Relaxed structures: MoPO5

The amount of N in MoPO5 was varied, by putting it in place of one O atom (1-fold site) in cells of 28 and 14 atoms. In each cell the atoms and the lattice relaxed.

N substituting for O (1-fold site) in MoPO5 (P4/n), 5% N, spin-polarized, relaxed in r2SCAN (VASP):
{"group": "I4", "cell": {"a": 8.834, "c": 8.424}, "sites": [["Mo", "2a", 0, 0, 0.1506], ["Mo", "2a", 0, 0, 0.6418], ["Mo", "4b", 0, 0.5, 0.3496], ["N", "2a", 0, 0, 0.3474], ["O", "2a", 0, 0, 0.842], ["O", "4b", 0, 0.5, 0.1495], ["O", "8c", 0.1259, 0.1826, 0.6033], ["O", "8c", 0.1264, 0.6804, 0.8942], ["O", "8c", 0.129, 0.6767, 0.3987], ["O", "8c", 0.1322, 0.1747, 0.1085], ["P", "8c", 0.2485, 0.7494, 0.0002]]}

N substituting for O (1-fold site) in MoPO5 (P4/n), 5% N, spin-polarized, relaxed in PBEsol (VASP):
{"group": "I4", "cell": {"a": 8.879, "c": 8.342}, "sites": [["Mo", "2a", 0, 0, 0.1527], ["Mo", "2a", 0, 0, 0.6389], ["Mo", "4b", 0, 0.5, 0.3506], ["N", "2a", 0, 0, 0.353], ["O", "2a", 0, 0, 0.8424], ["O", "4b", 0, 0.5, 0.1474], ["O", "8c", 0.1288, 0.1778, 0.6052], ["O", "8c", 0.1295, 0.6754, 0.8919], ["O", "8c", 0.1315, 0.6723, 0.3966], ["O", "8c", 0.1353, 0.1708, 0.1102], ["P", "8c", 0.2484, 0.7498, 0.0003]]}

N substituting for O (1-fold site) in MoPO5 (P4/n), 10% N, spin-polarized, relaxed in r2SCAN (VASP):
{"group": "P4", "cell": {"a": 6.263, "c": 4.256}, "sites": [["Mo", "1a", 0, 0, 0.7989], ["Mo", "1b", 0.5, 0.5, 0.2151], ["N", "1b", 0.5, 0.5, 0.8266], ["O", "1a", 0, 0, 0.1947], ["O", "4d", 0.0464, 0.3055, 0.7036], ["O", "4d", 0.192, 0.544, 0.2878], ["P", "2c", 0, 0.5, 0.4993]]}

N substituting for O (1-fold site) in MoPO5 (P4/n), 10% N, spin-polarized, relaxed in PBEsol (VASP):
{"group": "P4", "cell": {"a": 6.287, "c": 4.212}, "sites": [["Mo", "1a", 0, 0, 0.7972], ["Mo", "1b", 0.5, 0.5, 0.2158], ["N", "1b", 0.5, 0.5, 0.8204], ["O", "1a", 0, 0, 0.1989], ["O", "4d", 0.0418, 0.3038, 0.7075], ["O", "4d", 0.1932, 0.5396, 0.2846], ["P", "2c", 0, 0.5, 0.4996]]}
